Relaxed structures: Ni3Sn4

Films of Ni3Sn4 with (110) faces were cut to different thicknesses. Each has the bulk's composition, and bare surfaces. The in-plane lattice was held at the bulk's, and all atoms relaxed.

The (110) surface of Ni3Sn4 (C2/m), 3.9 Å film, relaxed in PBE (VASP):
7
Lattice="5.2725 0 0 -1.6026 6.2868 0 0 0 16.3131" pbc="T T F"
Sn 0.281 6.149 6.774
Sn -0.122 2.991 7.255
Ni 2.663 2.467 7.517
Ni 3.67 4.951 8.157
Ni 1.007 1.148 8.796
Sn 3.792 0.624 9.058
Sn 1.786 3.752 9.539

The (110) surface of Ni3Sn4 (C2/m), 7.7 Å film, relaxed in PBE (VASP):
14
Lattice="5.2725 0 0 -1.6026 6.2868 0 0 0 20.188" pbc="T T F"
Sn 1.383 0.316 6.589
Sn -0.026 3.087 7.359
Ni 2.606 2.552 7.49
Ni 3.707 4.926 8.132
Sn 3.75 0.567 8.71
Ni 1.029 1.133 9.105
Sn 2.263 3.47 9.857
Sn -0.196 5.095 10.331
Ni 2.641 1.145 11.083
Sn -0.08 1.711 11.478
Ni 3.633 3.639 12.056
Ni -0.539 6.013 12.698
Sn 2.093 5.478 12.829
Sn 2.287 1.962 13.599

The (110) surface of Ni3Sn4 (C2/m), 11.6 Å film, relaxed in PBE (VASP):
21
Lattice="5.2725 0 0 -1.6026 6.2868 0 0 0 24.063" pbc="T T F"
Sn 1.522 0.231 6.592
Sn 0.018 3.039 7.371
Ni 2.661 2.527 7.46
Ni 3.781 4.929 8.154
Sn 3.795 0.549 8.719
Ni 1.103 1.097 9.081
Sn 2.292 3.467 9.807
Sn -0.159 5.086 10.373
Ni 2.612 1.164 11.203
Sn -0.077 1.692 11.344
Ni 3.67 3.615 12.032
Sn 2.144 5.537 12.719
Ni -0.545 6.065 12.86
Sn 2.226 2.143 13.69
Sn -0.225 3.762 14.256
Ni 0.964 6.132 14.982
Sn 5.148 0.393 15.344
Ni 3.559 2.3 15.909
Ni -0.593 4.702 16.603
Sn 2.049 4.19 16.692
Sn 2.148 0.711 17.471
